Relaxed structures: MnFeBr6

Biaxial strain was applied to MnFeBr6 in the (0001) plane. Positive strain is tensile. The atoms and the rest of the lattice relaxed, so that the only stress is the imposed one.

MnFeBr6 (R3), +1.2% biaxial strain in the (0001) plane, spin-polarized, relaxed in rev-vdW-DF2 (VASP):
{"group": "R3", "cell": {"a": 6.454, "c": 17.864}, "sites": [["Br", "9b", 0.0227, 0.6811, 0.4133], ["Br", "9b", 0.0264, 0.3386, 0.2531], ["Fe", "3a", 0, 0, 0.3341], ["Mn", "3a", 0, 0, 0.6666]]}

MnFeBr6 (R3), +2.4% biaxial strain in the (0001) plane, spin-polarized, relaxed in rev-vdW-DF2 (VASP):
{"group": "R3", "cell": {"a": 6.531, "c": 17.778}, "sites": [["Br", "9b", 0.0053, 0.3643, 0.0802], ["Br", "9b", 0.0087, 0.6489, 0.9201], ["Fe", "3a", 0, 0, 0.6659], ["Mn", "3a", 0, 0, 0.3333]]}

MnFeBr6 (R3), +3.6% biaxial strain in the (0001) plane, spin-polarized, relaxed in rev-vdW-DF2 (VASP):
{"group": "R3", "cell": {"a": 6.607, "c": 17.691}, "sites": [["Br", "9b", 0.0302, 0.6879, 0.4133], ["Br", "9b", 0.0352, 0.3387, 0.2531], ["Fe", "3a", 0, 0, 0.3341], ["Mn", "3a", 0, 0, 0.6667]]}

MnFeBr6 (R3), +3.6% biaxial strain in the (0001) plane, other dimensions held, spin-polarized, relaxed in rev-vdW-DF2 (VASP):
{"group": "R3", "cell": {"a": 6.607, "c": 17.967}, "sites": [["Br", "9b", 0.0311, 0.6892, 0.4124], ["Br", "9b", 0.0356, 0.3388, 0.254], ["Fe", "3a", 0, 0, 0.334], ["Mn", "3a", 0, 0, 0.6667]]}
